Relaxed structures: Hf2S2TeSe

Superlattices of Hf2S2TeSe and Zr2S2TeSe were built with (0001) interfaces. Each has n planes of Hf and then n of Zr, and n was varied. Each stands free: its atoms and lattice relaxed, so the two kinds of layer share one in-plane lattice. The two pure crystals are given unstrained, in the same structure.

HfZrS2TeSe (P3m1), 4 + 4 superlattice, relaxed in PBE+D3(BJ) (GPAW):
{"group": "P3m1", "cell": {"a": 3.699, "c": 48.542}, "sites": [["Hf", "1c", "2/3", "1/3", 0.1281], ["Hf", "1c", "2/3", "1/3", 0.257], ["Hf", "1c", "2/3", "1/3", 0.3774], ["Hf", "1c", "2/3", "1/3", 0.9981], ["S", "1b", "1/3", "2/3", 0.0269], ["S", "1b", "1/3", "2/3", 0.156], ["S", "1b", "1/3", "2/3", 0.2847], ["S", "1b", "1/3", "2/3", 0.406], ["S", "1b", "1/3", "2/3", 0.5278], ["S", "1b", "1/3", "2/3", 0.6567], ["S", "1b", "1/3", "2/3", 0.7852], ["S", "1b", "1/3", "2/3", 0.9061], ["Se", "1a", 0, 0, 0.344], ["Se", "1a", 0, 0, 0.4651], ["Se", "1a", 0, 0, 0.8434], ["Se", "1a", 0, 0, 0.9648], ["Te", "1a", 0, 0, 0.0884], ["Te", "1a", 0, 0, 0.2172], ["Te", "1a", 0, 0, 0.5882], ["Te", "1a", 0, 0, 0.717], ["Zr", "1c", "2/3", "1/3", 0.4987], ["Zr", "1c", "2/3", "1/3", 0.6286], ["Zr", "1c", "2/3", "1/3", 0.7574], ["Zr", "1c", "2/3", "1/3", 0.8772]]}

Zr2S2TeSe (P3m1), relaxed in PBE+D3(BJ) (GPAW) (doubtful):
{"group": "P3m1", "cell": {"a": 3.706, "c": 24.159}, "sites": [["S", "1c", "2/3", "1/3", 0.0551], ["S", "1c", "2/3", "1/3", 0.313], ["S", "1c", "2/3", "1/3", 0.5704], ["S", "1c", "2/3", "1/3", 0.8125], ["Se", "1a", 0, 0, 0.687], ["Se", "1a", 0, 0, 0.9293], ["Te", "1a", 0, 0, 0.1759], ["Te", "1a", 0, 0, 0.4337], ["Zr", "1b", "1/3", "2/3", 0.2568], ["Zr", "1b", "1/3", "2/3", 0.5148], ["Zr", "1b", "1/3", "2/3", 0.7548], ["Zr", "1b", "1/3", "2/3", 0.9968]]}
